Computed properties of CoPt2NiAl4 (Amm2)

The starting structure is that of NiAl (Pm-3m), with 1/2 of the Ni replaced by Pt and 1/4 of the Ni replaced by Co in one ordered arrangement.

How was it computed?
PBEsol: plane-wave DFT, gave the structure
PET-OMat-S: machine-learned potential, relaxed for itself

Computing times, on virtual CPUs of a shared Intel Xeon (Granite Rapids) server
Method | k-points | One run
PBEsol | 9×8×8 | 2 min on 1 CPU
r2SCAN | 9×8×8 | 3.6 min on 1 CPU
PET-OMat-S | n/a | under 1 s on 1 CPU
One run is the wall time to compute the 8-atom cell from scratch, at fixed geometry with those k-points, plus any analysis of its bands, orbitals and charges, which differs between methods.

The density of states is a broadened average over interpolated bands, and can be 20% or more from the value at the Fermi level itself. The properties listed below are for a state with no moment on Co or Ni.

Where are the atoms?
data_CoPt2NiAl4
_symmetry_space_group_name_H-M 'Amm2'
_symmetry_Int_Tables_number 38
_cell_length_a 4.267
_cell_length_b 5.614
_cell_length_c 8.697
_cell_angle_alpha 90
_cell_angle_beta 90
_cell_angle_gamma 90
loop_
_atom_site_label
_atom_site_fract_x
_atom_site_fract_y
_atom_site_fract_z
Al1 0 0.2554 0.2383
Al2 0.5 0.2568 0.0122
Co1 0 0 0.4958
Ni1 0.5 0 0.7521
Pt1 0 0 0.9827
Pt2 0.5 0 0.2684

What does the calculation predict?
Property | PBEsol | PET-OMat-S
Formation energy (eV/atom) | −0.779 | −0.775
Volume per atom (Å³) | 13.02 | 13.42
Bulk modulus (GPa) | 181 | 165
Density of states at E_F (states/eV per atom) | 0.45 | n/a
Shear modulus (GPa) | 36 | 37
Highest phonon at Γ (cm⁻¹) | 379 | 362

It has no band gap in PBEsol. The force field EAM has no result, as it relaxes the parent to another structure.

What is known of its stability?
At 0 K, PBEsol finds no imaginary vibration at the zone centre, though PET-OMat-S finds it unstable, with imaginary vibration in a supercell of 64 atoms (down to 34i cm⁻¹).